Relaxed structures: UPt2Sn

Films of UPt2Sn with (11-20) faces were cut to different thicknesses. Each has the bulk's composition, and bare surfaces. Indices refer to the conventional cell of the ordered crystal (P63/mmc). The in-plane lattice was held at the bulk's, and all atoms relaxed.

The (11-20) surface of UPt2Sn (P63/mmc), 4.1 Å film, spin-polarized, relaxed in PBEsol:
16
Lattice="7.1519 0 0 0 11.4279 0 0 0 15.0646" pbc="T T F"
Sn 1.244 2.857 6.354
Sn 5.907 8.571 6.354
Pt 5.936 1.486 6.626
Pt 5.936 4.228 6.626
Pt 1.216 7.2 6.626
Pt 1.216 9.942 6.626
U 3.576 0 6.674
U 3.576 5.714 6.674
U 0 0 8.391
Pt 2.36 1.486 8.438
Pt 2.36 4.228 8.438
U 0 5.714 8.391
Pt 4.792 7.2 8.438
Pt 4.792 9.942 8.438
Sn 4.82 2.857 8.711
Sn 2.332 8.571 8.711

The (11-20) surface of UPt2Sn (P63/mmc), 6.2 Å film, spin-polarized, relaxed in PBEsol:
24
Lattice="7.1519 0 0 0 11.4279 0 0 0 17.1291" pbc="T T F"
Sn 1.227 2.857 6.307
Sn 5.925 8.571 6.307
U 3.576 0 6.682
Pt 6.008 1.412 6.653
Pt 6.008 4.302 6.653
U 3.576 5.714 6.682
Pt 1.144 7.126 6.653
Pt 1.144 10.015 6.653
U 0 0 8.565
Pt 2.339 1.521 8.565
Sn 4.776 2.857 8.565
Pt 2.339 4.193 8.565
U 0 5.714 8.565
Pt 4.813 7.235 8.565
Sn 2.376 8.571 8.565
Pt 4.813 9.907 8.565
U 3.576 0 10.447
U 3.576 5.714 10.447
Pt 6.008 1.412 10.476
Pt 6.008 4.302 10.476
Pt 1.144 7.126 10.476
Pt 1.144 10.015 10.476
Sn 1.227 2.857 10.822
Sn 5.925 8.571 10.822

The (11-20) surface of UPt2Sn (P63/mmc), 8.3 Å film, spin-polarized, relaxed in PBEsol:
32
Lattice="7.1519 0 0 0 11.4279 0 0 0 19.1937" pbc="T T F"
Sn 1.153 2.857 6.341
Sn 5.999 8.571 6.341
Pt 6.191 1.071 6.535
Pt 6.191 4.643 6.535
Pt 0.961 6.785 6.535
Pt 0.961 10.357 6.535
U 3.576 0 6.697
U 3.576 5.714 6.697
Sn 4.952 2.857 8.199
Sn 2.2 8.571 8.199
Pt 2.39 1.545 8.58
Pt 2.39 4.169 8.58
Pt 4.762 7.259 8.58
Pt 4.762 9.883 8.58
U 0 0 8.721
U 0 5.714 8.721
U 3.576 0 10.473
U 3.576 5.714 10.473
Pt 5.965 1.545 10.614
Pt 5.965 4.169 10.614
Pt 1.186 7.259 10.614
Pt 1.186 9.883 10.614
Sn 1.376 2.857 10.995
Sn 5.776 8.571 10.995
U 0 0 12.497
U 0 5.714 12.497
Pt 2.615 1.071 12.659
Pt 2.615 4.643 12.659
Pt 4.536 6.785 12.659
Pt 4.536 10.357 12.659
Sn 4.729 2.857 12.852
Sn 2.423 8.571 12.852

The (11-20) surface of UPt2Sn (P63/mmc), 10.3 Å film, spin-polarized, relaxed in PBEsol:
40
Lattice="7.1519 0 0 0 11.4279 0 0 0 21.2582" pbc="T T F"
Sn 1.235 2.857 6.359
Sn 5.917 8.571 6.359
Pt 6.202 1.129 6.577
Pt 6.202 4.585 6.577
Pt 0.95 6.843 6.577
Pt 0.95 10.299 6.577
U 3.576 0 6.675
U 3.576 5.714 6.675
Sn 4.916 2.857 8.242
Sn 2.236 8.571 8.242
Pt 2.433 1.51 8.576
Pt 2.433 4.204 8.576
Pt 4.719 7.224 8.576
Pt 4.719 9.918 8.576
U 0 0 8.726
U 0 5.714 8.726
U 3.576 0 10.629
Pt 5.862 1.52 10.629
Sn 1.152 2.857 10.629
Pt 5.862 4.194 10.629
U 3.576 5.714 10.629
Pt 1.29 7.234 10.629
Sn 6 8.571 10.629
Pt 1.29 9.908 10.629
U 0 0 12.532
U 0 5.714 12.532
Pt 2.433 1.51 12.683
Pt 2.433 4.204 12.683
Pt 4.719 7.224 12.683
Pt 4.719 9.918 12.683
Sn 4.916 2.857 13.016
Sn 2.236 8.571 13.016
U 3.576 0 14.583
U 3.576 5.714 14.583
Pt 6.202 1.129 14.682
Pt 6.202 4.585 14.682
Pt 0.95 6.843 14.682
Pt 0.95 10.299 14.682
Sn 1.235 2.857 14.899
Sn 5.917 8.571 14.899
